Trigonal RbBiSeTe from first principles

This crystal was modelled from NaBiSeTe (R3m) by replacing Na by Rb.

The geometry is from r2SCAN (VASP, 450 eV cutoff) under symmetry constraints. Values from the hybrid HSE06 (VASP) follow a separate relaxation.

Computing times, on virtual CPUs of a shared AMD EPYC server
Method | k-points | One run
r2SCAN (VASP) | 9×9×9 | 3 min on 1 CPU
mBEEF (VASP) | 9×9×9 | 3.5 min on 1 CPU
HSEsol (VASP) | 4×4×4 | 2.4 min on 12 CPUs
HSE06 (VASP) | 4×4×4 | 2.2 min on 12 CPUs
One run is the wall time to compute the 4-atom cell from scratch, at fixed geometry with those k-points, plus any analysis of its bands, orbitals and charges, which differs between methods. Semilocal runs correct the energies, forces and stresses of HSEsol (VASP) and HSE06 (VASP) for a coarse k-mesh, and a single run's time leaves them out.

Spin-orbit coupling is left out of the properties listed below, though the crystal holds Bi and Te. For the thermal conductivity, force constants were fitted to randomly displaced supercells, with k-meshes of their own, for the phonons' Boltzmann equation with three-phonon, four-phonon and isotope scattering. The crystal is perfect, ordered and at its 0 K volume, and conduction and scattering by electrons are left out. With r2SCAN or PBEsol, half of about 90 measured crystals came within a fifth and nine in ten within a factor of 2, not counting the softest and most anharmonic, for which no value is given. Heat that tunnels between modes is added, by Wigner's formula. Where no program gave Born charges under r2SCAN, PBEsol's were used, which in eleven tests changed a value by up to 4%. A random alloy can conduct several times less than an ordered one, and tens of times less if its masses differ widely. A learned potential lacks long-range dipole forces, and is typically 10 to 25% from DFT. The HSE06 k-mesh is coarse, which can put its gap about 0.05 eV off.

{"space_group": "R3m (No. 160, hexagonal axes)", "abc_angstrom": [4.454, 4.454, 24.895], "angles": [90, 90, 120], "sites": [["Rb", "3a", 0, 0, 0.9982], ["Se", "3a", 0, 0, 0.7561], ["Te", "3a", 0, 0, 0.2251], ["Bi", "3a", 0, 0, 0.486]]}

Property | r2SCAN | HSE06
Band gap (eV) | 1.45 | 1.70
Formation energy (eV/atom) | −0.813 | −0.750
Volume per atom (Å³) | 35.65 | 35.46
Mean lattice thermal conductivity at 300 K (W/(m K)) | 1.18 | n/a

In r2SCAN the gap is indirect; the valence edge is mainly Se p and Te p; the conduction edge is mainly Bi p.

At 0 K, r2SCAN finds no imaginary vibration at the zone centre.